Relaxed structures: PbWO3

In PbWO3, every W atom was replaced by Ti or Ta. Each began in the structure of PbWO3, and the atoms and the lattice relaxed within its symmetry.

PbWO3 (Pm-3m), relaxed in LDA (VASP):
{"group": "Pm-3m", "cell": {"a": 3.966}, "sites": [["O", "3c", 0, 0.5, 0.5], ["Pb", "1a", 0, 0, 0], ["W", "1b", 0.5, 0.5, 0.5]]}

PbWO3 (Pm-3m), relaxed in vdW-DF3-opt1 (Quantum ESPRESSO):
{"group": "Pm-3m", "cell": {"a": 3.995}, "sites": [["O", "3c", 0, 0.5, 0.5], ["Pb", "1a", 0, 0, 0], ["W", "1b", 0.5, 0.5, 0.5]]}

PbWO3 (Pm-3m), relaxed in TPSS (VASP):
{"group": "Pm-3m", "cell": {"a": 4.007}, "sites": [["O", "3c", 0, 0.5, 0.5], ["Pb", "1a", 0, 0, 0], ["W", "1b", 0.5, 0.5, 0.5]]}

PbWO3 (Pm-3m), relaxed in HSE12 (our DFT code):
{"group": "Pm-3m", "cell": {"a": 3.981}, "sites": [["O", "3c", 0, 0.5, 0.5], ["Pb", "1a", 0, 0, 0], ["W", "1b", 0.5, 0.5, 0.5]]}

PbTiO3 (Pm-3m), unstable to distortion according to a learned potential, relaxed in vdW-DF3-opt1 (Quantum ESPRESSO):
{"group": "Pm-3m", "cell": {"a": 3.927}, "sites": [["O", "3c", 0, 0.5, 0.5], ["Pb", "1a", 0, 0, 0], ["Ti", "1b", 0.5, 0.5, 0.5]]}

PbTiO3 (Pm-3m), unstable to distortion according to a learned potential, relaxed in HSE12 (our DFT code):
{"group": "Pm-3m", "cell": {"a": 3.914}, "sites": [["O", "3c", 0, 0.5, 0.5], ["Pb", "1a", 0, 0, 0], ["Ti", "1b", 0.5, 0.5, 0.5]]}

PbTiO3 (Pm-3m), unstable to distortion according to a learned potential, relaxed in HSE06 (our DFT code):
{"group": "Pm-3m", "cell": {"a": 3.923}, "sites": [["O", "3c", 0, 0.5, 0.5], ["Pb", "1a", 0, 0, 0], ["Ti", "1b", 0.5, 0.5, 0.5]]}

PbTaO3 (Pm-3m), relaxed in LDA (VASP):
{"group": "Pm-3m", "cell": {"a": 4.016}, "sites": [["O", "3c", 0, 0.5, 0.5], ["Pb", "1a", 0, 0, 0], ["Ta", "1b", 0.5, 0.5, 0.5]]}

PbTaO3 (Pm-3m), relaxed in vdW-DF3-opt1 (Quantum ESPRESSO):
{"group": "Pm-3m", "cell": {"a": 4.045}, "sites": [["O", "3c", 0, 0.5, 0.5], ["Pb", "1a", 0, 0, 0], ["Ta", "1b", 0.5, 0.5, 0.5]]}

PbTaO3 (Pm-3m), relaxed in TPSS (VASP):
{"group": "Pm-3m", "cell": {"a": 4.061}, "sites": [["O", "3c", 0, 0.5, 0.5], ["Pb", "1a", 0, 0, 0], ["Ta", "1b", 0.5, 0.5, 0.5]]}

PbTaO3 (Pm-3m), relaxed in HSE06 (our DFT code):
{"group": "Pm-3m", "cell": {"a": 4.047}, "sites": [["O", "3c", 0, 0.5, 0.5], ["Pb", "1a", 0, 0, 0], ["Ta", "1b", 0.5, 0.5, 0.5]]}

PbTiO3 (Pm-3m), held on the lattice of PbWO3, relaxed in r2SCAN (our DFT code):
{"group": "Pm-3m", "cell": {"a": 4.001}, "sites": [["O", "3c", 0, 0.5, 0.5], ["Pb", "1a", 0, 0, 0], ["Ti", "1b", 0.5, 0.5, 0.5]]}

PbTiO3 (Pm-3m), held on the lattice of PbWO3, relaxed in PBEsol (our DFT code):
{"group": "Pm-3m", "cell": {"a": 3.985}, "sites": [["O", "3c", 0, 0.5, 0.5], ["Pb", "1a", 0, 0, 0], ["Ti", "1b", 0.5, 0.5, 0.5]]}

PbTiO3 (Pm-3m), held on the lattice of PbWO3, relaxed in LDA (VASP):
{"group": "Pm-3m", "cell": {"a": 3.966}, "sites": [["O", "3c", 0, 0.5, 0.5], ["Pb", "1a", 0, 0, 0], ["Ti", "1b", 0.5, 0.5, 0.5]]}

PbTiO3 (Pm-3m), held on the lattice of PbWO3, relaxed in vdW-DF3-opt1 (Quantum ESPRESSO):
{"group": "Pm-3m", "cell": {"a": 3.995}, "sites": [["O", "3c", 0, 0.5, 0.5], ["Pb", "1a", 0, 0, 0], ["Ti", "1b", 0.5, 0.5, 0.5]]}

PbTiO3 (Pm-3m), held on the lattice of PbWO3, relaxed in TPSS (VASP):
{"group": "Pm-3m", "cell": {"a": 4.007}, "sites": [["O", "3c", 0, 0.5, 0.5], ["Pb", "1a", 0, 0, 0], ["Ti", "1b", 0.5, 0.5, 0.5]]}

PbTiO3 (Pm-3m), held on the lattice of PbWO3, relaxed in HSE12 (our DFT code):
{"group": "Pm-3m", "cell": {"a": 3.981}, "sites": [["O", "3c", 0, 0.5, 0.5], ["Pb", "1a", 0, 0, 0], ["Ti", "1b", 0.5, 0.5, 0.5]]}

PbTiO3 (Pm-3m), held on the lattice of PbWO3, relaxed in HSE06 (our DFT code):
{"group": "Pm-3m", "cell": {"a": 3.988}, "sites": [["O", "3c", 0, 0.5, 0.5], ["Pb", "1a", 0, 0, 0], ["Ti", "1b", 0.5, 0.5, 0.5]]}
